Relaxed structures: Ru2IrCuAl4

In Ru2IrCuAl4, one Al atom in 16 was replaced by Ga or Cd. All runs used one cell of 32 atoms, in which the atoms and the lattice relaxed.

Ru2IrCuAl4 (P4/mmm), relaxed in r2SCAN+SOC:
{"group": "P4/mmm", "cell": {"a": 4.246, "c": 5.877}, "sites": [["Al", "4i", 0, 0.5, 0.2399], ["Cu", "1d", 0.5, 0.5, 0.5], ["Ir", "1b", 0, 0, 0.5], ["Ru", "1a", 0, 0, 0], ["Ru", "1c", 0.5, 0.5, 0]]}

Ru2IrCuAl4 (P4/mmm), relaxed in HSE06:
{"group": "P4/mmm", "cell": {"a": 4.24, "c": 5.877}, "sites": [["Al", "4i", 0, 0.5, 0.2371], ["Cu", "1d", 0.5, 0.5, 0.5], ["Ir", "1b", 0, 0, 0.5], ["Ru", "1a", 0, 0, 0], ["Ru", "1c", 0.5, 0.5, 0]]}

Ga substituting for Al in Ru2IrCuAl4 (P4/mmm), 1 in 16, relaxed in r2SCAN:
32
Lattice="4.2481 -4.2465 -5.8795 4.2481 -4.2465 5.8795 -4.2481 -4.2465 5.8795" pbc="T T T"
Cu 2.124 -6.368 -2.939
Ir 4.242 -4.247 -2.94
Cu 2.124 -2.125 -2.939
Al 4.242 -6.369 -1.409
Al 2.124 -4.247 -1.412
Ru 0.003 -8.493 0.003
Ru 4.245 -8.493 0.003
Ru 2.124 -6.373 0.007
Ru 6.372 -6.37 -0.007
Ru 0.001 -4.247 -0.002
Ru 4.247 -4.247 -0.002
Ga 2.124 -8.493 1.424
Al 6.372 -8.493 1.409
Al -0.014 -6.361 1.409
Al 4.262 -6.361 1.409
Al 2.124 -4.247 1.404
Al -0.014 -2.132 1.409
Ir 4.254 -8.493 2.94
Cu 2.124 -6.364 2.941
Ir 0.004 -4.247 2.939
Ir 4.245 -4.247 2.939
Cu 2.124 -2.13 2.941
Al 4.254 -10.615 4.47
Al 2.124 -8.493 4.477
Al -0.006 -6.371 4.47
Al 4.254 -6.371 4.47
Al -2.124 -4.247 4.456
Al 2.124 -4.247 4.473
Ru -2.124 -6.367 5.886
Ru 2.124 -6.369 5.872
Al 2.124 -8.493 7.288
Al 0.014 -6.379 7.288

Ga substituting for Al in Ru2IrCuAl4 (P4/mmm), 1 in 16, relaxed in PBEsol:
32
Lattice="4.2409 -4.2394 -5.8675 4.2409 -4.2394 5.8675 -4.2409 -4.2394 5.8675" pbc="T T T"
Cu 2.12 -6.357 -2.933
Ir 4.236 -4.239 -2.934
Cu 2.12 -2.122 -2.933
Al 4.236 -6.358 -1.411
Al 2.12 -4.239 -1.414
Ru 0.004 -8.479 0.003
Ru 4.237 -8.479 0.003
Ru 2.12 -6.363 0.007
Ru 6.361 -6.36 -0.007
Ru 0.001 -4.239 -0.002
Ru 4.24 -4.239 -0.002
Ga 2.12 -8.479 1.425
Al 6.361 -8.479 1.41
Al -0.013 -6.351 1.41
Al 4.254 -6.351 1.41
Al 2.12 -4.239 1.406
Al -0.013 -2.128 1.41
Ir 4.246 -8.479 2.934
Cu 2.12 -6.354 2.934
Ir 0.004 -4.239 2.933
Ir 4.237 -4.239 2.933
Cu 2.12 -2.125 2.934
Al -2.12 -4.239 4.443
Al 4.246 -10.598 4.457
Al 2.12 -8.479 4.462
Al -0.005 -6.36 4.457
Al 4.246 -6.36 4.457
Al 2.12 -4.239 4.459
Ru -2.12 -6.355 5.875
Ru 2.12 -6.359 5.86
Al 2.12 -8.479 7.277
Al 0.013 -6.368 7.278

Ga substituting for Al in Ru2IrCuAl4 (P4/mmm), 1 in 16, relaxed in HSE06:
32
Lattice="4.2429 -4.2409 -5.8791 4.2429 -4.2409 5.8791 -4.2429 -4.2409 5.8791" pbc="T T T"
Cu 2.121 -6.36 -2.939
Ir 4.235 -4.241 -2.938
Cu 2.121 -2.122 -2.939
Al 4.237 -6.36 -1.394
Al 2.121 -4.241 -1.398
Ru 2.121 -6.362 0.004
Ru 6.364 -6.361 -0.007
Ru 0 -4.241 -0.002
Ru 4.242 -4.241 -0.002
Ru 2.121 -2.12 0.004
Ru 0.001 0 0.001
Ga 2.121 -8.482 1.412
Al 6.364 -8.482 1.394
Al -0.013 -6.353 1.393
Al 4.256 -6.353 1.393
Al 2.121 -4.241 1.388
Al -0.013 -2.129 1.393
Ir 4.25 -8.482 2.941
Cu 2.121 -6.353 2.942
Ir 0.003 -4.241 2.939
Ir 4.24 -4.241 2.939
Cu 2.121 -2.129 2.942
Al 4.249 -10.601 4.485
Al 2.121 -8.482 4.492
Al -0.006 -6.362 4.485
Al 4.249 -6.362 4.485
Al -2.121 -4.241 4.474
Al 2.121 -4.241 4.488
Ru 2.121 -6.361 5.872
Ru -0.001 -4.241 5.88
Al 2.121 -8.482 7.272
Al 0.013 -6.37 7.272

Cd substituting for Al in Ru2IrCuAl4 (P4/mmm), 1 in 16, relaxed in r2SCAN:
32
Lattice="4.2779 -4.2532 -5.9107 4.2779 -4.2532 5.9107 -4.2779 -4.2532 5.9107" pbc="T T T"
Ir 4.134 -4.253 -2.929
Al 4.28 -6.373 -1.422
Al 2.139 -4.253 -1.385
Ru 2.139 -6.361 -0.035
Ru 2.139 -2.146 -0.035
Al 6.417 -8.506 1.379
Al -0.006 -6.375 1.404
Al 4.284 -6.375 1.404
Al 2.139 -4.253 1.393
Al -0.006 -2.131 1.404
Cd 2.139 -8.506 1.58
Cu 6.417 -6.38 2.949
Ir -0.008 -4.253 2.945
Ir 4.422 -8.506 2.981
Cu 2.139 -6.275 2.991
Cu 2.139 -2.231 2.991
Al 4.275 -10.627 4.488
Al 2.139 -8.506 4.498
Al 0.003 -6.386 4.488
Al 4.275 -6.386 4.488
Al -2.139 -4.253 4.49
Al 2.139 -4.253 4.505
Ru 2.139 -10.623 5.893
Ru 0.009 -8.506 5.913
Ru 4.269 -8.506 5.913
Ru 2.139 -6.39 5.893
Ru 0.026 -4.253 5.883
Ru 4.252 -4.253 5.883
Al 2.139 -8.506 7.321
Al 0.006 -6.385 7.315
Ir 0.008 -8.506 8.856
Cu 2.139 -6.38 8.86

Cd substituting for Al in Ru2IrCuAl4 (P4/mmm), 1 in 16, relaxed in PBEsol:
32
Lattice="4.2686 -4.2445 -5.8986 4.2686 -4.2445 5.8986 -4.2686 -4.2445 5.8986" pbc="T T T"
Ir 4.127 -4.245 -2.924
Al 4.27 -6.361 -1.424
Al 2.134 -4.245 -1.386
Ru 2.134 -6.349 -0.031
Ru 2.134 -2.14 -0.031
Al 6.403 -8.489 1.38
Al -0.005 -6.365 1.408
Al 4.274 -6.365 1.408
Al 2.134 -4.245 1.395
Al -0.005 -2.125 1.408
Cd 2.134 -8.489 1.579
Cu 6.403 -6.37 2.944
Ir -0.007 -4.245 2.939
Ir 4.41 -8.489 2.974
Cu 2.134 -6.262 2.983
Cu 2.134 -2.227 2.983
Al 4.267 -10.605 4.474
Al 2.134 -8.489 4.476
Al 0.001 -6.373 4.474
Al 4.267 -6.373 4.474
Al -2.134 -4.245 4.478
Al 2.134 -4.245 4.49
Ru 2.134 -10.601 5.879
Ru 0.009 -8.489 5.9
Ru 4.259 -8.489 5.9
Ru 2.134 -6.377 5.879
Ru 0.024 -4.245 5.873
Ru 4.245 -4.245 5.873
Al 2.134 -8.489 7.312
Al 0.005 -6.369 7.306
Ir 0.007 -8.489 8.838
Cu 2.134 -6.364 8.842

Cd substituting for Al in Ru2IrCuAl4 (P4/mmm), 1 in 16, relaxed in r2SCAN+SOC:
32
Lattice="4.279 -4.2537 -5.9082 4.279 -4.2537 5.9082 -4.279 -4.2537 5.9082" pbc="T T T"
Ir 4.138 -4.254 -2.928
Al 4.281 -6.374 -1.423
Al 2.139 -4.254 -1.386
Ru 2.139 -6.361 -0.034
Ru 2.139 -2.146 -0.034
Al 6.418 -8.507 1.38
Al -0.007 -6.376 1.405
Al 4.286 -6.376 1.405
Al 2.139 -4.254 1.394
Al -0.007 -2.131 1.405
Cd 2.139 -8.507 1.58
Cu 6.418 -6.382 2.948
Ir -0.007 -4.254 2.944
Ir 4.42 -8.507 2.98
Cu 2.139 -6.276 2.989
Cu 2.139 -2.232 2.989
Al 4.277 -10.628 4.485
Al 2.139 -8.507 4.494
Al 0.002 -6.387 4.485
Al 4.277 -6.387 4.485
Al -2.139 -4.254 4.485
Al 2.139 -4.254 4.501
Ru 2.139 -10.624 5.891
Ru 0.009 -8.507 5.91
Ru 4.27 -8.507 5.91
Ru 2.139 -6.39 5.891
Ru 0.026 -4.254 5.88
Ru 4.253 -4.254 5.88
Al 2.139 -8.507 7.32
Al 0.007 -6.385 7.313
Ir 0.007 -8.507 8.853
Cu 2.139 -6.379 8.857

Cd substituting for Al in Ru2IrCuAl4 (P4/mmm), 1 in 16, relaxed in HSE06:
32
Lattice="4.274 -4.247 -5.9117 4.274 -4.247 5.9117 -4.274 -4.247 5.9117" pbc="T T T"
Ir 4.127 -4.247 -2.93
Al 4.277 -6.363 -1.404
Al 2.137 -4.247 -1.373
Ru 2.137 -6.346 -0.039
Ru 2.137 -2.148 -0.039
Al 6.411 -8.494 1.366
Al -0.002 -6.367 1.382
Al 4.276 -6.367 1.382
Al 2.137 -4.247 1.375
Al -0.002 -2.127 1.382
Cd 2.137 -8.494 1.575
Ir -0.013 -4.247 2.944
Ir 4.421 -8.494 2.982
Cu 2.137 -6.262 2.993
Cu 2.137 -2.232 2.993
Al 4.271 -10.61 4.507
Al 2.137 -8.494 4.522
Al 0.003 -6.378 4.507
Al 4.271 -6.378 4.507
Al -2.137 -4.247 4.524
Al 2.137 -4.247 4.524
Ru 2.137 -10.607 5.896
Ru 0.008 -8.494 5.913
Ru 4.266 -8.494 5.913
Ru 2.137 -6.38 5.896
Ru 0.033 -4.247 5.88
Ru 4.241 -4.247 5.88
Al 2.137 -8.494 7.302
Al 0.002 -6.374 7.294
Cu 2.137 -10.613 8.863
Ir 0.013 -8.494 8.856
Cu 2.137 -6.375 8.863
